Computed properties of Pt6Sn2Si (P-6)

This crystal was built from Pt6Ge2Si (P-6; itself made from Pt2Ge by substitution) by replacing Ge by Sn.

We optimised the atoms and lattice with plane-wave r2SCAN in VASP, keeping the symmetry. For comparison we relaxed it with PBE (VASP) and the machine-learned potential PET-OMAD-S.

Computing times, on virtual CPUs of a shared server
Method | k-points | One run
r2SCAN (VASP) | 6×6×9 | 2.3 min on 2 CPUs
PBE (VASP) | 6×6×9 | 3.3 min on 1 CPU
PET-OMAD-S | n/a | under 1 s on 1 CPU
One run is the wall time to compute the 9-atom cell from scratch, at fixed geometry with those k-points, plus any analysis of its bands, orbitals and charges, which differs between methods.

A machine-learned potential finds that this structure, once disturbed, distorts and gains at least 23 meV per atom. The density of states is a broadened average over interpolated bands, and can be 20% or more from the value at the Fermi level itself.

The crystal is hexagonal (P-6). Its primitive cell in JSON:
{"lattice_angstrom": [[6.9229, 0.0, 0.0], [-3.4614, 5.9954, 0.0], [0.0, 0.0, 3.6495]], "species": ["Si", "Sn", "Sn", "Pt", "Pt", "Pt", "Pt", "Pt", "Pt"], "fractional": [[0.6667, 0.3333, 0.0], [0.3333, 0.6667, 0.0], [0.0, 0.0, 0.5], [0.6195, 0.0329, 0.5], [0.4134, 0.3805, 0.5], [0.9671, 0.5866, 0.5], [0.9748, 0.2764, 0.0], [0.7236, 0.6984, 0.0], [0.3016, 0.0252, 0.0]]}

Property | Method and value
Formation energy (eV/atom) | r2SCAN gives −0.421, PBE gives −0.395, PET-OMAD-S gives −0.417
Volume per atom (Å³) | r2SCAN gives 16.83, PBE gives 17.17, PET-OMAD-S gives 16.35
Density of states within 0.4 eV of E_F (states/eV per atom) | r2SCAN gives 0.20, PBE gives 0.22

It has no band gap in r2SCAN, and the states at the Fermi level are mainly Pt d.

At 0 K, PET-OMAD-S finds a vibration that is very soft or unstable.